Relaxed structures: Sn5Se4

Films of Sn5Se4 with (010) faces were cut to different thicknesses. Each has the bulk's composition, and bare surfaces. The in-plane lattice was held at the bulk's, and all atoms relaxed.

The (010) surface of Sn5Se4 (P21/c), 5.7 Å film, relaxed in PBEsol:
18
Lattice="12.1361 0.0028 0 -1.548 7.2024 0 0 0 18.0434" pbc="T T F"
Sn 5.006 4.474 6.747
Sn 7.183 1.791 6.944
Se 9.302 3.261 7.326
Se 0.766 4.422 7.31
Se 3.82 0.695 7.536
Se 6.767 6.366 7.509
Sn -0.209 6.946 8.025
Sn 2.814 5.429 8.682
Sn 11.424 2.642 8.884
Sn 5.356 2.64 9.159
Sn 8.882 5.431 9.362
Sn 5.859 6.947 10.018
Se 9.888 0.696 10.508
Se 0.699 6.364 10.535
Se 3.234 3.26 10.718
Se 6.834 4.423 10.733
Sn 1.115 1.789 11.1
Sn 11.074 4.475 11.296

The (010) surface of Sn5Se4 (P21/c), 8.5 Å film, relaxed in PBEsol:
27
Lattice="12.1361 0.0028 0 -1.548 7.2024 0 0 0 20.8816" pbc="T T F"
Sn 4.68 4.941 6.914
Sn 7.414 1.364 7.043
Se 3.257 0.91 7.057
Se 0.413 4.603 7.307
Se 9.463 2.961 7.498
Sn -0.751 7.193 7.972
Se 6.429 6.322 8.391
Sn 4.939 2.469 8.53
Sn 2.364 5.9 8.496
Sn -0.441 2.71 9.132
Sn 8.992 5.176 9.235
Se 3.299 3.585 10.332
Se 0.444 6.63 10.315
Sn 6.068 0.001 10.441
Se 7.289 3.62 10.55
Se 10.144 0.575 10.567
Sn 1.596 2.029 11.647
Sn 11.029 4.495 11.75
Sn 8.224 1.305 12.385
Sn 5.649 4.736 12.351
Se 4.159 0.883 12.491
Sn 11.339 0.012 12.91
Se 1.125 4.244 13.383
Se 10.175 2.602 13.575
Sn 3.174 5.841 13.838
Se 7.331 6.295 13.825
Sn 5.908 2.264 13.968

The (010) surface of Sn5Se4 (P21/c), 11.4 Å film, relaxed in PBEsol:
36
Lattice="12.1361 0.0028 0 -1.548 7.2024 0 0 0 23.7198" pbc="T T F"
Sn 5.052 4.904 6.906
Se 3.437 0.914 6.962
Sn 7.535 1.308 7.008
Se 0.401 4.664 7.054
Se 9.469 3.043 7.66
Sn -0.534 7.175 7.929
Sn 2.544 5.79 8.077
Sn 5.179 2.421 8.563
Se 6.478 6.417 8.588
Sn -0.312 2.808 9.087
Sn 8.926 5.284 9.266
Se 0.856 6.423 10.141
Se 3.253 3.245 10.243
Se 7.155 3.713 10.594
Sn 4.34 7.158 10.721
Se 10.521 0.727 10.762
Sn -0.925 4.637 11.533
Sn 2.166 1.414 11.832
Sn 8.234 1.416 11.887
Sn 5.143 4.638 12.187
Se 4.453 0.725 12.958
Sn 10.408 7.159 12.999
Se 1.087 3.712 13.126
Se 9.321 3.247 13.477
Se 6.924 6.425 13.578
Sn 2.858 5.282 14.453
Sn 5.756 2.809 14.633
Se 0.41 6.416 15.132
Sn 11.247 2.423 15.157
Sn 8.612 5.791 15.642
Sn 5.534 7.176 15.791
Se 3.4 3.042 16.06
Sn 1.467 1.307 16.712
Se 6.469 4.666 16.665
Se 9.505 0.915 16.758
Sn -1.016 4.903 16.813
